Computed properties of Co2Ni3Al5 (C2/m)

The starting structure is that of NiAl (Pm-3m), with 2/5 of the Ni replaced by Co in one ordered arrangement.

How was it computed?
Our DFT code relaxed the cell in r2SCAN, with our DFT code's soft PAW datasets, plane waves to 500 eV, Gaussian smearing of 0.1 eV. A copy was also relaxed with the hybrid HSE06 (our DFT code) and the machine-learned potential MACE-MPA-0.

Computing times, on virtual CPUs of a shared AMD EPYC server
Method | k-points | One run
r2SCAN (our DFT code) | 8×8×6 | 1.7 min on 1 CPU
r2SCAN (VASP) | 8×8×6 | not given
MS2 (VASP) | 8×8×6 | not given
OFR2 (VASP) | 8×8×6 | not given
HSE06 (our DFT code) | 8×8×6 | 68 s on 8 CPUs
MACE-MPA-0 | n/a | under 1 s on 1 CPU
One run is the wall time to compute the 10-atom cell from scratch, at fixed geometry with those k-points, plus any analysis of its bands, orbitals and charges, which differs between methods.

The properties listed below are for a state with no moment on Co or Ni. HSE06 tends to make a metal's bands too wide and its moments too large, so a GGA is often nearer to measurement. The density of states is a broadened average over interpolated bands, and can be 20% or more from the value at the Fermi level itself.

Where are the atoms?
The crystal is monoclinic (C2/m). Its primitive cell in extended XYZ format, in Å:
10
Lattice="6.096 -2.0027 -0.0342 6.096 2.0027 -0.0342 -1.3815 0 4.745" pbc="T T T"
Al 6.075 0 4.219
Al 8.79 0 3.264
Al -0.691 0 2.373
Al 2.02 0 1.412
Al 4.736 0 0.458
Co 4.071 0 2.831
Co 6.74 0 1.846
Ni 0 0 0
Ni 1.375 0 3.752
Ni 9.436 0 0.924

What is known of its stability?
At 0 K, MACE-MPA-0 finds no imaginary vibration in a supercell of 80 atoms.

What does the calculation predict?
Method | Formation energy (eV/atom) | Volume per atom (Å³) | Bulk modulus (GPa) | Density of states within 0.4 eV of E_F (states/eV per atom)
r2SCAN | −0.596 | 11.57 | n/a | 0.57
HSE06 | −0.563 | 11.51 | n/a | 0.39
MACE-MPA-0 | −0.627 | 11.86 | 176 | n/a

It has no band gap in r2SCAN, and the states at the Fermi level are mainly Co d and Ni d. It has none in HSE06 either.